Relaxed structures: TiAl2

In TiAl2, one Al atom in 16 (next to 8 Al and 4 Ti) was replaced by Mg or Ag. All runs used one cell of 24 atoms, in which the atoms and the lattice relaxed.

Mg substituting for Al (next to 8 Al and 4 Ti) in TiAl2 (I41/amd), 1 in 16, relaxed in r2SCAN:
24
Lattice="-3.9781 3.9525 0 -3.9779 -3.9522 0 1.9889 1.9761 12.1399" pbc="T T T"
Al -3.98 -1.973 -0.001
Al -3.976 1.973 -0.001
Ti -3.978 0 1.88
Ti 0 0 1.878
Al -1.989 -1.976 2.074
Al -1.989 1.976 2.098
Al -5.967 -0.013 3.956
Al -1.989 0.014 3.956
Ti -3.943 -1.977 4.128
Ti -4.013 1.977 4.128
Al -1.989 -1.976 6.069
Al -3.978 0 6.069
Al 0 0 6.068
Mg -1.989 1.976 6.085
Ti -4.038 1.977 8.016
Ti 0.06 1.975 8.016
Al -1.989 0.015 8.186
Al -1.989 3.937 8.186
Al -3.978 0 10.059
Al 0 0 10.061
Ti -1.989 -1.976 10.249
Ti -1.989 1.976 10.246
Al -3.978 1.974 12.136
Al 0 1.978 12.136

Mg substituting for Al (next to 8 Al and 4 Ti) in TiAl2 (I41/amd), 1 in 16, relaxed in PBEsol:
24
Lattice="-3.9617 3.9365 0 -3.9614 -3.9362 0 1.9807 1.9681 12.116" pbc="T T T"
Al -5.943 -0.002 -0.001
Al -1.981 0.002 -0.001
Ti -3.962 0 1.877
Ti 0 0 1.875
Al -1.981 -1.968 2.075
Al -1.981 1.968 2.097
Al -5.942 -0.014 3.946
Al -1.981 0.014 3.946
Ti -3.925 -1.969 4.119
Ti -3.998 1.969 4.119
Al -1.981 -1.968 6.053
Al -3.962 0 6.06
Al 0 0 6.06
Mg -1.981 1.968 6.07
Ti -4.024 1.969 8
Ti 0.062 1.967 8
Al -1.981 0.018 8.172
Al -1.981 3.919 8.172
Al -3.962 0 10.035
Al 0 0 10.037
Ti -1.981 -1.968 10.229
Ti -1.981 1.968 10.228
Al -1.983 0.003 12.112
Al -1.979 3.933 12.112

Mg substituting for Al (next to 8 Al and 4 Ti) in TiAl2 (I41/amd), 1 in 16, relaxed in HSE06:
24
Lattice="-3.9782 3.9515 0 -3.9778 -3.9511 0 1.9889 1.9755 12.1125" pbc="T T T"
Al -3.98 -1.972 0.001
Al -3.976 1.972 0.001
Ti -3.978 0 1.878
Ti 0 0 1.876
Al -1.989 -1.976 2.075
Al -1.989 1.976 2.099
Al -5.967 -0.015 3.942
Al -1.989 0.015 3.942
Ti -3.943 -1.976 4.114
Ti -4.013 1.977 4.114
Al -1.989 -1.976 6.062
Al -3.978 0 6.051
Al 0 0 6.05
Mg -1.989 1.976 6.075
Ti -4.039 1.977 8.003
Ti 0.061 1.975 8.003
Al -1.989 0.017 8.173
Al -1.989 3.935 8.173
Al -3.978 0 10.031
Al 0 0 10.032
Ti -1.989 -1.976 10.221
Ti -1.989 1.976 10.221
Al -3.978 1.974 12.107
Al 0 1.977 12.107

Ag substituting for Al (next to 8 Al and 4 Ti) in TiAl2 (I41/amd), 1 in 16, relaxed in r2SCAN:
24
Lattice="-3.9723 3.928 0 -3.9721 -3.9277 0 1.986 1.9639 12.1406" pbc="T T T"
Al -3.975 -1.961 0.003
Al -5.96 -0.002 0.001
Al -1.985 0.002 0.001
Al -3.97 1.961 0.003
Ti -3.972 0 1.899
Ti 0 0 1.895
Al -1.986 -1.964 2.08
Al -1.986 1.964 2.1
Al -5.959 -0.036 3.987
Al -1.986 0.036 3.987
Ti -3.896 -1.964 4.115
Ti -4.048 1.964 4.115
Al -1.986 -1.964 6.073
Al -3.972 0 6.068
Al 0 0 6.067
Ag -1.986 1.964 6.05
Ti -4.053 1.965 8.027
Ti 0.08 1.963 8.027
Al -1.986 0.049 8.155
Al -1.986 3.879 8.155
Al -3.972 0 10.049
Al 0 0 10.052
Ti -1.986 -1.964 10.24
Ti -1.986 1.964 10.255

Ag substituting for Al (next to 8 Al and 4 Ti) in TiAl2 (I41/amd), 1 in 16, relaxed in PBEsol:
24
Lattice="-3.9552 3.9091 0 -3.955 -3.9089 0 1.9775 1.9544 12.1165" pbc="T T T"
Al -3.957 -1.952 0
Al -5.934 -0.001 0.004
Al -1.976 0.001 0.004
Al -3.953 1.952 0
Ti -3.955 0 1.897
Ti 0 0 1.893
Al -1.977 -1.954 2.081
Al -1.978 1.955 2.098
Al -5.933 -0.04 3.981
Al -1.977 0.04 3.981
Ti -3.877 -1.954 4.107
Ti -4.033 1.955 4.107
Ag -1.978 1.955 6.034
Al -1.977 -1.954 6.058
Al -3.955 0 6.059
Al 0 0 6.059
Ti -4.039 1.955 8.011
Ti 0.084 1.954 8.011
Al -1.978 0.056 8.137
Al -1.977 3.853 8.137
Al -3.955 0 10.024
Al 0 0 10.027
Ti -1.977 -1.954 10.217
Ti -1.978 1.955 10.237

Ag substituting for Al (next to 8 Al and 4 Ti) in TiAl2 (I41/amd), 1 in 16, relaxed in HSE06:
24
Lattice="-3.9746 3.9286 0 -3.9743 -3.9282 0 1.9872 1.9641 12.1116" pbc="T T T"
Al -3.978 -1.96 0.004
Al -5.963 -0.001 -0.001
Al -1.986 0.001 -0.001
Al -3.971 1.96 0.004
Ti -3.974 0 1.897
Ti 0 0 1.891
Al -1.987 -1.964 2.084
Al -1.987 1.964 2.103
Al -5.962 -0.035 3.973
Al -1.986 0.036 3.973
Ti -3.895 -1.964 4.101
Ti -4.054 1.964 4.101
Al 0 0 6.049
Ag -1.987 1.964 6.036
Al -1.987 -1.964 6.064
Al -3.974 0 6.05
Ti -4.059 1.965 8.015
Ti 0.084 1.963 8.015
Al -1.988 0.05 8.14
Al -1.987 3.878 8.14
Al -3.974 0 10.017
Al 0 0 10.021
Ti -1.987 -1.964 10.21
Ti -1.987 1.964 10.229
